Relaxed structures: Y2ZnAl

One point defect at a time was put into Y2ZnAl: Zn-on-Al antisite; Zn vacancy; Y interstitial. The perfect cell has 24 atoms. Its lattice was held, and the atoms relaxed.

Y2ZnAl (Amm2), relaxed in PBEsol:
{"group": "Amm2", "cell": {"a": 4.39, "b": 3.696, "c": 11.429}, "sites": [["Al", "2b", 0.5, 0, 0.4125], ["Y", "2a", 0, 0, 0], ["Y", "2b", 0.5, 0, 0.6936], ["Zn", "2a", 0, 0, 0.2786]]}

Y2ZnAl (Amm2), relaxed in r2SCAN+D3(BJ):
{"group": "Amm2", "cell": {"a": 4.375, "b": 3.805, "c": 11.403}, "sites": [["Al", "2b", 0.5, 0, 0.4132], ["Y", "2a", 0, 0, 0.9977], ["Y", "2b", 0.5, 0, 0.696], ["Zn", "2a", 0, 0, 0.2777]]}

A neutral Zn-on-Al antisite in Y2ZnAl (Amm2), 24-atom cell, relaxed in r2SCAN (doubtful: the result may have an error that comes from the set-up or the analysis):
{"group": "Imm2", "cell": {"a": 8.781, "b": 11.552, "c": 11.44}, "sites": [["Al", "2a", 0, 0, 0.6631], ["Al", "4d", 0, 0.1651, 0.1627], ["Al", "4d", 0, 0.3241, 0.6658], ["Y", "2a", 0, 0, 0.9469], ["Y", "2b", 0, 0.5, 0.4514], ["Y", "4c", 0.2448, 0.5, 0.7449], ["Y", "4d", 0, 0.1663, 0.445], ["Y", "4d", 0, 0.3359, 0.9481], ["Y", "8e", 0.2433, 0.3375, 0.2464], ["Zn", "2b", 0, 0.5, 0.1634], ["Zn", "4c", 0.2487, 0, 0.5267], ["Zn", "8e", 0.2497, 0.3312, 0.5278]]}

A neutral Zn-on-Al antisite in Y2ZnAl (Amm2), 24-atom cell, relaxed in PBEsol (doubtful: the result may have an error that comes from the set-up or the analysis):
{"group": "Imm2", "cell": {"a": 8.78, "b": 11.088, "c": 11.429}, "sites": [["Al", "2a", 0, 0, 0.6624], ["Al", "4d", 0, 0.1541, 0.1622], ["Al", "4d", 0, 0.3207, 0.6643], ["Y", "2a", 0, 0, 0.9399], ["Y", "2b", 0, 0.5, 0.4481], ["Y", "4c", 0.2378, 0.5, 0.7503], ["Y", "4d", 0, 0.1657, 0.4419], ["Y", "4d", 0, 0.3334, 0.9464], ["Y", "8e", 0.2402, 0.3361, 0.2486], ["Zn", "2b", 0, 0.5, 0.161], ["Zn", "4c", 0.2499, 0, 0.5285], ["Zn", "8e", 0.2495, 0.3336, 0.5288]]}

A neutral Zn-on-Al antisite in Y2ZnAl (Amm2), 24-atom cell, relaxed in r2SCAN+D3(BJ) (doubtful: the result may have an error that comes from the set-up or the analysis):
{"group": "Imm2", "cell": {"a": 8.751, "b": 11.415, "c": 11.403}, "sites": [["Al", "2a", 0, 0, 0.6629], ["Al", "4d", 0, 0.1629, 0.1626], ["Al", "4d", 0, 0.3227, 0.6652], ["Y", "2a", 0, 0, 0.9453], ["Y", "2b", 0, 0.5, 0.4506], ["Y", "4c", 0.2426, 0.5, 0.7461], ["Y", "4d", 0, 0.166, 0.444], ["Y", "4d", 0, 0.3355, 0.9475], ["Y", "8e", 0.2424, 0.3372, 0.2472], ["Zn", "2b", 0, 0.5, 0.1629], ["Zn", "4c", 0.249, 0, 0.5272], ["Zn", "8e", 0.2497, 0.3314, 0.5281]]}

A neutral Zn vacancy in Y2ZnAl (Amm2), 24-atom cell, relaxed in r2SCAN (doubtful: the result may have an error that comes from the set-up or the analysis):
{"group": "Imm2", "cell": {"a": 8.781, "b": 11.552, "c": 11.44}, "sites": [["Al", "4c", 0.2438, 0.5, 0.9157], ["Al", "8e", 0.2488, 0.3334, 0.4146], ["Y", "2a", 0, 0, 0.9848], ["Y", "2b", 0, 0.5, 0.5023], ["Y", "4c", 0.2417, 0, 0.6954], ["Y", "4d", 0, 0.1639, 0.4898], ["Y", "4d", 0, 0.331, 0.0018], ["Y", "8e", 0.2479, 0.1669, 0.1981], ["Zn", "2b", 0, 0.5, 0.7784], ["Zn", "4d", 0, 0.1714, 0.7758], ["Zn", "4d", 0, 0.3438, 0.2781]]}

A neutral Zn vacancy in Y2ZnAl (Amm2), 24-atom cell, relaxed in PBEsol (doubtful: the result may have an error that comes from the set-up or the analysis):
{"group": "Imm2", "cell": {"a": 8.78, "b": 11.088, "c": 11.429}, "sites": [["Al", "4c", 0.2451, 0.5, 0.915], ["Al", "8e", 0.2491, 0.3286, 0.4134], ["Y", "2a", 0, 0, 0.9793], ["Y", "2b", 0, 0.5, 0.5068], ["Y", "4c", 0.2346, 0, 0.6942], ["Y", "4d", 0, 0.1636, 0.4934], ["Y", "4d", 0, 0.3352, 0.0067], ["Y", "8e", 0.2373, 0.1634, 0.1951], ["Zn", "2b", 0, 0.5, 0.7796], ["Zn", "4d", 0, 0.1834, 0.7754], ["Zn", "4d", 0, 0.3514, 0.2802]]}

A neutral Zn vacancy in Y2ZnAl (Amm2), 24-atom cell, relaxed in r2SCAN+D3(BJ) (doubtful: the result may have an error that comes from the set-up or the analysis):
{"group": "Imm2", "cell": {"a": 8.751, "b": 11.415, "c": 11.403}, "sites": [["Al", "4c", 0.2442, 0.5, 0.9156], ["Al", "8e", 0.2489, 0.3326, 0.4142], ["Y", "2a", 0, 0, 0.9839], ["Y", "2b", 0, 0.5, 0.504], ["Y", "4c", 0.2392, 0, 0.6948], ["Y", "4d", 0, 0.1639, 0.4906], ["Y", "4d", 0, 0.332, 0.0031], ["Y", "8e", 0.2443, 0.1657, 0.1974], ["Zn", "2b", 0, 0.5, 0.7788], ["Zn", "4d", 0, 0.1748, 0.7756], ["Zn", "4d", 0, 0.3462, 0.2787]]}

A neutral Y interstitial in Y2ZnAl (Amm2), 24-atom cell, relaxed in r2SCAN:
25
Lattice="-8.7809 0 0 4.3905 -5.776 5.7202 -4.3905 5.776 5.7202" pbc="T T T"
Y -4.388 0.011 0.131
Y -7.099 1.925 2.17
Y -1.685 1.925 2.173
Y -6.76 -1.965 2.358
Y -2.019 -1.97 2.354
Zn -4.388 -0.785 3.083
Y -4.391 1.925 3.278
Zn -0.001 -0.111 3.467
Al -2.224 -3.851 4.835
Al 2.223 -3.851 4.836
Al -6.499 0.07 4.758
Al -2.282 0.056 4.755
Al -11.063 3.795 4.755
Al -6.499 3.781 4.758
Y -4.394 -1.904 5.718
Y -4.394 5.755 5.718
Y 0.002 -1.936 5.851
Y -8.792 1.925 5.863
Y -4.379 1.925 6.209
Y -6.41 0.044 8.075
Y -2.37 0.04 8.078
Zn 0.003 -1.141 8.803
Zn -8.782 1.925 8.958
Zn -4.391 -1.815 9.188
Zn -4.39 1.925 9.199

A neutral Y interstitial in Y2ZnAl (Amm2), 24-atom cell, relaxed in PBEsol:
25
Lattice="-8.7795 0 0 4.3898 -5.5438 5.7143 -4.3898 5.5438 5.7143" pbc="T T T"
Y -0.006 -0.021 0.027
Y -4.385 0.013 0.178
Y -7.079 1.848 2.133
Y -1.704 1.848 2.138
Y -6.791 -1.86 2.303
Y -1.987 -1.87 2.297
Zn -4.385 -0.867 3.08
Y -4.388 1.848 3.294
Zn -0.001 -0.101 3.503
Al -2.279 0.044 4.747
Al -11.058 3.652 4.747
Al -2.229 -3.696 4.799
Al 2.227 -3.696 4.799
Al -6.501 0.076 4.751
Al -6.501 3.62 4.751
Y -4.396 -1.827 5.741
Y 0.004 -1.861 5.892
Y -8.8 1.848 5.93
Y -4.37 1.848 6.199
Y -6.377 0.022 8.011
Y -2.402 0.012 8.018
Zn 0.004 -0.981 8.794
Zn -8.781 1.848 8.965
Zn -4.391 -1.747 9.217
Zn -4.389 1.848 9.205

A neutral Y interstitial in Y2ZnAl (Amm2), 24-atom cell, relaxed in r2SCAN+D3(BJ):
25
Lattice="-8.751 0 0 4.3755 -5.7076 5.7014 -4.3755 5.7076 5.7014" pbc="T T T"
Y -4.373 0.014 0.143
Y -7.062 1.903 2.157
Y -1.692 1.903 2.16
Y -6.742 -1.937 2.332
Y -2.008 -1.942 2.328
Zn -4.373 -0.801 3.078
Y -4.376 1.903 3.282
Zn -0.001 -0.112 3.461
Al -2.272 0.045 4.74
Al -6.479 0.059 4.742
Al -6.479 3.746 4.742
Al -11.023 3.76 4.74
Al -2.218 -3.805 4.809
Al 2.217 -3.805 4.809
Y -4.379 -1.889 5.712
Y -4.379 5.694 5.712
Y 0.002 -1.917 5.845
Y -8.761 1.903 5.855
Y -4.365 1.903 6.192
Y -6.383 0.039 8.03
Y -2.367 0.035 8.033
Zn 0.003 -1.102 8.779
Zn -8.752 1.903 8.929
Zn -4.376 -1.79 9.162
Zn -4.375 1.903 9.172
